Relaxed structures: TaWN2

The amount of C in TaWN2 was varied, by putting it in place of one N atom (next to 4 Ta and 2 W) in cells of 32, 16 and 8 atoms. In each cell the atoms and the lattice relaxed.

TaWN2 (Pmc21), relaxed in PBE (VASP):
{"group": "Pmc2_1", "cell": {"a": 2.894, "b": 5.827, "c": 5.051}, "sites": [["N", "2a", 0, 0.1226, 0.3321], ["N", "2a", 0, 0.3746, 0.8336], ["Ta", "2b", 0.5, 0.3716, 0.5006], ["W", "2b", 0.5, 0.122, 0.0004]]}

C substituting for N (next to 4 Ta and 2 W) in TaWN2 (Pmc21), 6.25% C, relaxed in PBE (VASP):
32
Lattice="-5.7725 -0.0014 -5.0594 5.7725 -0.0014 -5.0594 0 -5.8431 -5.0609" pbc="T T T"
N 0 -5.131 -13.508
C 0 -3.679 -10.945
W -4.327 -5.129 -10.12
W -1.435 -5.124 -10.122
W 1.435 -5.124 -10.122
W 4.327 -5.129 -10.12
Ta -1.438 -2.175 -10.116
Ta 1.438 -2.175 -10.116
N -2.884 -5.127 -8.438
N 0 -5.135 -8.427
N 2.884 -5.127 -8.438
N -2.889 -2.187 -8.427
N 0 -2.181 -8.421
N 2.889 -2.187 -8.427
Ta -4.334 -3.673 -7.587
Ta -1.443 -3.672 -7.586
Ta 1.443 -3.672 -7.586
Ta 4.334 -3.673 -7.587
W -1.444 -0.715 -7.59
W 1.444 -0.715 -7.59
N -2.883 -3.658 -5.901
N 0 -3.654 -5.903
N 2.883 -3.658 -5.901
N -2.881 -0.716 -5.919
N 0 -0.725 -5.908
N 2.881 -0.716 -5.919
Ta -1.443 -2.173 -5.06
Ta 1.443 -2.173 -5.06
N 0 -2.189 -3.381
W -1.444 -0.716 -2.529
W 1.444 -0.716 -2.529
N 0 -0.711 -0.846

C substituting for N (next to 4 Ta and 2 W) in TaWN2 (Pmc21), 12.5% C, relaxed in PBE (VASP):
16
Lattice="-5.7595 0 0 2.8798 0.0023 5.0694 0 5.8526 0.0027" pbc="T T T"
Ta -4.314 3.675 0.002
Ta -1.445 3.675 0.002
N -2.88 0.706 1.698
N 0 0.723 1.676
N -2.88 3.681 1.706
N 0 3.658 1.691
Ta -1.436 2.178 2.54
Ta 1.436 2.178 2.54
W -1.438 5.135 2.536
W 1.438 5.135 2.536
N -2.88 2.19 4.228
C 0 2.173 4.245
N -2.88 5.141 4.2
N 0 5.134 4.227
W -1.432 0.729 5.065
W 1.432 0.729 5.065

C substituting for N (next to 4 Ta and 2 W) in TaWN2 (Pmc21), 25% C, relaxed in PBE (VASP):
8
Lattice="-2.8701 0 0 0 -0.004 -5.0863 0 -5.8717 -0.0046" pbc="T T T"
N 0 -5.163 -3.394
N 0 -2.183 -3.38
Ta -1.435 -3.686 -2.541
W -1.435 -0.726 -2.549
N 0 -0.719 -0.868
C 0 -3.697 -0.831
W -1.435 -5.136 -0.014
Ta -1.435 -2.187 -0.004
